Computed properties of HgMn5Se2Te4 (P3m1)

This crystal was built from HgZn5Se2Te4 (P3m1; itself made from ZnTe by substitution) by replacing Zn by Mn.

How was it computed?
Structure relaxed by PBEsol in the program VASP. Relaxed separately: the machine-learned potential PET-OMat-S.

Computing times, on virtual CPUs of a shared server
Method | k-points | One run
PBEsol (VASP) | 9×9×2 | 7.2 min on 16 CPUs
HSE06 (VASP) | 5×5×1 | 10 min on 16 CPUs
PET-OMat-S | n/a | under 1 s on 1 CPU
One run is the wall time to compute the 12-atom cell from scratch, at fixed geometry with those k-points, plus any analysis of its bands, orbitals and charges, which differs between methods.

The formation energy's elemental references include antiferromagnetic fcc Mn. The spins were started parallel, and another order may lie lower.

Where are the atoms?
{"space_group": "P3m1 (No. 156)", "abc_angstrom": [4.357, 4.357, 21.286], "angles": [90, 90, 120], "sites": [["Mn", "1b", 0.3333, 0.6667, 0.003], ["Mn", "1b", 0.3333, 0.6667, 0.3386], ["Mn", "1a", 0, 0, 0.5105], ["Mn", "1b", 0.3333, 0.6667, 0.6558], ["Mn", "1a", 0, 0, 0.8302], ["Se", "1b", 0.3333, 0.6667, 0.1191], ["Se", "1a", 0, 0, 0.6283], ["Te", "1a", 0, 0, 0.2948], ["Te", "1b", 0.3333, 0.6667, 0.4653], ["Te", "1b", 0.3333, 0.6667, 0.7848], ["Te", "1a", 0, 0, 0.9571], ["Hg", "1a", 0, 0, 0.1625]]}

What does the calculation predict?
Method | Formation energy (eV/atom) | Spin moment per atom (μB) | Volume per atom (Å³) | Bulk modulus (GPa)
PBEsol | 0.026 | 2.05 | 29.16 | n/a
PET-OMat-S | −0.154 | n/a | 30.89 | 35

It has no band gap in PBEsol, and the states at the Fermi level are mainly Mn d.

What is known of its stability?
At 0 K, PET-OMat-S finds no imaginary vibration in a supercell of 48 atoms. In PBEsol it is unstable against its elements.